Relaxed structures: MnCoCdSi

Biaxial strain was applied to MnCoCdSi in the (100) plane. Positive strain is tensile. The atoms and the rest of the lattice relaxed, so that the only stress is the imposed one.

MnCoCdSi (P4mm), spin-polarized, relaxed in PBEsol (VASP):
{"group": "P4mm", "cell": {"a": 2.745, "c": 6.864}, "sites": [["Cd", "1a", 0, 0, 0.989], ["Co", "1b", 0.5, 0.5, 0.6967], ["Mn", "1b", 0.5, 0.5, 0.2959], ["Si", "1a", 0, 0, 0.5184]]}

MnCoCdSi (P4mm), +1.2% biaxial strain in the (100) plane, spin-polarized, relaxed in PBEsol (VASP):
{"group": "Pmm2", "cell": {"a": 2.725, "b": 2.778, "c": 6.946}, "sites": [["Cd", "1a", 0, 0, 0.9884], ["Co", "1d", 0.5, 0.5, 0.6955], ["Mn", "1d", 0.5, 0.5, 0.2971], ["Si", "1a", 0, 0, 0.519]]}

MnCoCdSi (P4mm), +2.4% biaxial strain in the (100) plane, spin-polarized, relaxed in PBEsol (VASP):
{"group": "Pmm2", "cell": {"a": 2.709, "b": 2.81, "c": 7.029}, "sites": [["Cd", "1a", 0, 0, 0.9877], ["Co", "1d", 0.5, 0.5, 0.6942], ["Mn", "1d", 0.5, 0.5, 0.2985], ["Si", "1a", 0, 0, 0.5196]]}

MnCoCdSi (P4mm), +3.6% biaxial strain in the (100) plane, spin-polarized, relaxed in PBEsol (VASP):
{"group": "Pmm2", "cell": {"a": 2.695, "b": 2.843, "c": 7.111}, "sites": [["Cd", "1a", 0, 0, 0.987], ["Co", "1d", 0.5, 0.5, 0.6927], ["Mn", "1d", 0.5, 0.5, 0.3], ["Si", "1a", 0, 0, 0.5203]]}

MnCoCdSi (P4mm), +3.6% biaxial strain in the (100) plane, other dimensions held, spin-polarized, relaxed in PBEsol (VASP):
{"group": "Pmm2", "cell": {"a": 2.745, "b": 2.843, "c": 7.111}, "sites": [["Cd", "1a", 0, 0, 0.9865], ["Co", "1d", 0.5, 0.5, 0.6917], ["Mn", "1d", 0.5, 0.5, 0.3009], ["Si", "1a", 0, 0, 0.521]]}
